Orthorhombic VRhCoIr from first principles

VRhCoIr was built from VRhCoPt (Pmmm) by replacing Pt by Ir.

Structure relaxed by PBEsol in the program VASP. Also run on that structure: MS-PBEl (VASP) and r2SCAN (GPAW). Relaxed separately: the machine-learned potential MACE-MPA-0.

Computing times, on virtual CPUs of a shared Intel Xeon server
Method | k-points | One run
PBEsol (VASP) | 10×10×10 | not given
MS-PBEl (VASP) | 10×10×10 | not given
r2SCAN (GPAW) | 10×10×10 | 4 min on 8 CPUs
RPA@PBEsol (VASP) | n/a | not given
MACE-MPA-0 | n/a | under 1 s on 1 CPU
PBEsol+DMFT (w2dynamics) | 14×14×14 | not given
One run is the wall time to compute the 4-atom cell from scratch, at fixed geometry with those k-points, plus any analysis of its bands, orbitals and charges, which differs between methods. The RPA's time for a cell covers about twenty starts of its program, on the primitive cell and several k-meshes, which count as one run. DMFT's k-points and times are for primitive cells, which can have fewer atoms, and one run covers its bands and all the iterations of its loop.

The properties listed below are for a state with no moment on Co. The Fermi velocity is from interpolated bands, which at times puts it 10 to 20% too low. MS-PBEl is a meta-GGA “made simple”, meant for molecules on metals. The density of states is a broadened average over interpolated bands, and can be 20% or more from the value at the Fermi level itself.

Property | Method and value
Formation energy (eV/atom) | PBEsol gives −0.371, MACE-MPA-0 gives −0.336
Volume per atom (Å³) | PBEsol gives 12.50, MACE-MPA-0 gives 13.08
Bulk modulus (GPa) | MACE-MPA-0 gives 272
Density of states at E_F (states/eV per atom) | PBEsol gives 0.62, MS-PBEl gives 0.49, r2SCAN gives 0.52
Highest phonon at Γ (cm⁻¹) | PBEsol gives 246, MACE-MPA-0 gives 224
Mean Fermi velocity (10⁵ m/s) | PBEsol gives 4.1, MS-PBEl gives 4.6, r2SCAN gives 4.5

It has no band gap in PBEsol. Dynamical mean-field theory (PBEsol+DMFT in w2dynamics; U = 7.3 eV and J = 0.88 eV on Co d; U = 4.5 eV and J = 0.67 eV on Rh d; U = 4.9 eV and J = 0.64 eV on V d) describes the paramagnet at 600 K. Such results depend on U and J. The paramagnet is a Fermi liquid. It has a mass enhancement of 1.3 and no large unscreened d moment.

At 0 K, PBEsol finds no imaginary vibration at the zone centre. The RPA's numerical error is about 5 meV per atom in a crystal with a clear gap and 15 in one without (40 in a magnetic metal), or at times three times that, so it doesn't resolve smaller differences. Its formation energies count from magnetic elements whose own energies can be 0.1 to 0.2 eV per atom off. In RPA@PBEsol (VASP), at the PBEsol geometry and so with some strain energy, this crystal's formation energy from the elements is −0.341 eV/atom.

The crystal is orthorhombic (Pmmm). Its primitive cell in fractional coordinates:
a, b, c = 3.6, 3.737, 3.718 Å; α, β, γ = 90°, 90°, 90°
V 0 0 0
Co 0 0.5 0.5
Rh 0.5 0.5 0
Ir 0.5 0 0.5